TaNb7Pt4 (I4mm)

TaNb7Pt4 was modelled from Nb2Pd (P4/nmm) by replacing Pd by Pt, then replacing 12.5% of the Nb by Ta in an ordered pattern.

Method
r2SCAN: meta-GGA DFT (our DFT code), gave the structure
PBEsol: plane-wave DFT (our DFT code), relaxed for itself
RPA@r2SCAN: random-phase approximation (VASP), at the r2SCAN geometry

Computing times, on virtual CPUs of a shared AMD EPYC server
Method | k-points | One run
r2SCAN (our DFT code) | 7×7×7 | 2 min on 1 CPU
PBEsol (our DFT code) | 7×7×7 | 1.7 min on 1 CPU
r2SCAN+SOC (our DFT code) | 7×7×7 | 3.8 min on 2 CPUs
RPA@r2SCAN (VASP) | n/a | not given
One run is the wall time to compute the 12-atom cell from scratch, at fixed geometry with those k-points, plus any analysis of its bands, orbitals and charges, which differs between methods. The RPA's time for a cell covers about twenty starts of its program, on the primitive cell and several k-meshes, which count as one run.

The RPA's numerical error is about 5 meV per atom in a crystal with a clear gap and 15 in one without, or at times three times that, so it doesn't resolve smaller differences. The density of states is a broadened average over interpolated bands, and can be 20% or more from the value at the Fermi level itself.

Structure
The crystal is tetragonal (I4mm). Its primitive cell in POSCAR format:
TaNb7Pt4
1.0
-3.3528 3.3528 0
-3.3528 -3.3528 0
3.3528 0 9.1904
Ta Nb Pt
1 7 4
Direct
0.7913 0.7913 0.0826
0.2913 0.2913 0.0825
0.7085 0.2085 0.9169
0.2085 0.7085 0.9169
0.1147 0.1147 0.7295
0.616 0.616 0.7319
0.385 0.885 0.2699
0.885 0.385 0.2699
0.9551 0.9551 0.4102
0.4554 0.4554 0.4109
0.5447 0.0447 0.5893
0.0447 0.5447 0.5893

Stability
At 0 K, r2SCAN finds no imaginary vibration at the zone centre. Its r2SCAN energy of mixing from Nb2Pt and Ta2Pt in the P4/nmm structure is +5 meV/atom. In RPA@r2SCAN (VASP), at the r2SCAN geometry, this crystal's energy of mixing from Nb2Pt and Ta2Pt in the P4/nmm structure is −0.6 meV/atom. Between two structures, the frozen 4f shell of Ta can add up to 5 meV per atom for each 1% by which their volumes differ.

Properties
Formation energy (eV/atom): r2SCAN gives −0.432, PBEsol gives −0.387, RPA@r2SCAN gives −0.411
Volume per atom (Å³): r2SCAN gives 17.22, PBEsol gives 16.82
Bulk modulus (GPa): PBEsol gives 218
Density of states within 0.4 eV of E_F (states/eV per atom): r2SCAN gives 0.78, PBEsol gives 0.81

It has no band gap in r2SCAN.